Hexagonal ScNi6AsP3 from first principles

ScNi6AsP3 was built from ScRh6AsP3 (P-6; itself made from ScRh6P4 by substitution) by replacing Rh by Ni.

How was it computed?
The geometry is from PBE (Quantum ESPRESSO, 45 Ry cutoff) under symmetry constraints. Single-point runs followed with SCAN (VASP). Values from the machine-learned potential MACE-MPA-0 follow a separate relaxation.

Computing times, on virtual CPUs of a shared server
Method | k-points | One run
PBE (Quantum ESPRESSO) | 5×5×8 | 2.8 min on 8 CPUs
SCAN (VASP) | 5×5×8 | not given
MACE-MPA-0 | n/a | under 1 s on 1 CPU
One run is the wall time to compute the 11-atom cell from scratch, at fixed geometry with those k-points, plus any analysis of its bands, orbitals and charges, which differs between methods.

The density of states is a broadened average over interpolated bands, and can be 20% or more from the value at the Fermi level itself. The properties listed below are for a state with no moment on Ni. The formation energy's elemental references include orthorhombic P.

Where are the atoms?
data_ScNi6AsP3
_symmetry_space_group_name_H-M 'P-6m2'
_symmetry_Int_Tables_number 187
_cell_length_a 6.706
_cell_length_b 6.706
_cell_length_c 3.551
_cell_angle_alpha 90
_cell_angle_beta 90
_cell_angle_gamma 120
loop_
_atom_site_label
_atom_site_fract_x
_atom_site_fract_y
_atom_site_fract_z
P1 0.1851 0.3702 0.5
Sc1 0 0 0
As1 0.6667 0.3333 0
Ni1 0.0811 0.5406 0
Ni2 0.3862 0.1931 0.5

What does the calculation predict?
Property | PBE | MACE-MPA-0 | SCAN
Formation energy (eV/atom) | −0.599 | −0.615 | n/a
Volume per atom (Å³) | 12.57 | 12.44 | n/a
Bulk modulus (GPa) | n/a | 158 | n/a
Density of states within 0.4 eV of E_F (states/eV per atom) | 0.56 | n/a | 0.51

It has no band gap in PBE, and the states at the Fermi level are mainly Ni d.

What is known of its stability?
At 0 K, MACE-MPA-0 finds no imaginary vibration in a supercell of 22 atoms.